Crystal record: Ag2MnTiF8 (I-4)

The starting structure is that of Li2CaHfF8 (I-4), with Ca replaced by Mn, Li replaced by Ag, and Hf replaced by Ti.

VASP relaxed the atoms and the lattice in PBE+U, with PBE PAW potentials (F, Ti_pv, Mn_pv, Ag), a 520 eV cutoff, Gaussian smearing of 0.05 eV, U = 3.9 eV on Mn d and 6×6×6 k-points along the computed cell's own vectors. r2SCAN was run once at that geometry, with no U, from the same starting spins. The spins are collinear and spin–orbit coupling is left out, so no moment has an orbital part. An atom's moment is the part within a sphere round it, so the atoms' moments needn't add up to the cell's. In a test, such moments on V to Ni lay typically 0.2 to 0.4 μB from measured ordered moments. In a test, a search of spin orders like the one below ended with antiparallel spins for three in four known antiferromagnets, and with parallel ones for seven in eight ferromagnets.

Computing times, on virtual CPUs of a shared server
Method | k-points | Work | Runs | Total CPU time
PBE+U (VASP) | 6×6×6 | 1 cell of 12 atoms, relaxed | 7 | 3.4 h
r2SCAN (VASP) | 6×6×6 | 1 cell of 12 atoms, fixed geometry | 1 | 54 min
A total includes any relaxation, mostly from another method's geometry, and further runs for band edges, spin states, other properties or references, whose cells and meshes can differ.

A machine-learned potential finds that the relaxed structure, once disturbed, distorts and gains about 32 meV per atom or more. The PBE+U formation energy is against the pure elements, each relaxed by the same method but with no U on Mn. It includes the fitted corrections of Wang et al. (2021) that the Materials Project uses: −0.462 eV for each F and −1.668 eV for each Mn. In a test on known compounds, such values lay typically 0.05 eV per atom from measured enthalpies, and over 0.18 in one case of ten. It doesn't show whether the crystal is stable against other compounds.

The crystal is tetragonal, I-4 (No. 82), with a = 5.563 Å, c = 10.918 Å. These and the sites are of the conventional cell, and the computed one has 12 atoms.

Element | Site | Position | Spin moment in PBE+U (μB) | Spin moment in r2SCAN (μB)
F | 8g | 0.2391, 0.1798, 0.1877 | 0.00 | 0.00
F | 8g | 0.2943, 0.1412, 0.4132 | 0.02 | 0.03
Ti | 2d | 1/2, 0, 1/4 | 0.03 | 0.04
Mn | 2b | 0, 0, 1/2 | 4.64 | 4.57
Ag | 2c | 0, 1/2, 1/4 | 0.00 | 0.00
Ag | 2a | 0, 0, 0 | 0.00 | 0.00

Net spin moment of the 12-atom cell: PBE+U gives 5.00 μB, r2SCAN gives 5.00 μB
Formation energy: PBE+U gives −2.627 eV/atom
Volume: PBE+U gives 14.08 Å³ per atom

In PBE+U the state given has parallel spins, and a gap at the computed k-points. Its spins started with sizes of 0.6 μB on Ti and 5 μB on Mn. The crystal was first relaxed from a start with parallel spins, and two other patterns of signs were then tried at that geometry. The first state is the one given. The nearest other had antiparallel spins that cancel, and lay within 1 meV per atom of Mn of it, above or below. So small a difference leaves the true order open. The relaxation kept the symmetry of the atoms and their starting spins. Any distortions of under 0.02 Å were then averaged out.